Monoclinic Zr2TaS6 from first principles

The starting structure is a calculated one from the Alexandria database (agm005757256).

Method
We optimised the atoms and lattice with plane-wave r2SCAN+rVV10 in our DFT code, keeping the symmetry. We then ran the hybrid HSE06 (our DFT code) on the result. For comparison we relaxed it with rVV10 (our DFT code).

Computing times, on virtual CPUs of a shared AMD EPYC server
Method | k-points | One run
r2SCAN+rVV10 (our DFT code) | 9×9×4 | 88 s on 1 CPU
r2SCAN+rVV10 (VASP) | 9×9×4 | not given
rVV10 (our DFT code) | 9×9×4 | 45 s on 1 CPU
r2SCAN (our DFT code) | 9×9×4 | 2.2 min on 1 CPU
TM (VASP) | 9×9×4 | not given
HSE06 (our DFT code) | 9×9×4 | 1.7 min on 8 CPUs
One run is the wall time to compute the 9-atom cell from scratch, at fixed geometry with those k-points, plus any analysis of its bands, orbitals and charges, which differs between methods.

The formation energy's elemental references include the S8 molecule. HSE06 tends to make a metal's bands too wide and its moments too large, so a GGA is often nearer to measurement. The density of states is a broadened average over interpolated bands, and can be 20% or more from the value at the Fermi level itself.

Structure
The crystal is monoclinic (C2/m). Its primitive cell in extended XYZ format, in Å:
9
Lattice="0 -3.5517 0 -6.6531 1.7758 -0.3231 2.7251 0 -8.0815" pbc="T T T"
S -4.433 -1.776 -5.996
S 0.505 0 -2.409
S -0.825 -1.776 -5.297
S -3.103 0 -3.108
S -1.726 -1.776 -0.24
S -2.202 0 -8.165
Zr -1.313 -1.776 -2.778
Zr -2.615 0 -5.626
Ta 0 0 0

Properties
Property | r2SCAN+rVV10 | HSE06 | rVV10
Formation energy (eV/atom) | −1.643 | n/a | −1.492
Volume per atom (Å³) | 21.57 | n/a | 21.90
Density of states at E_F (states/eV per atom) | 0.32 | 0.24 | 0.36

It has no band gap in r2SCAN+rVV10, and the states at the Fermi level are mainly Ta d, Zr d and S p. It has none in HSE06 either.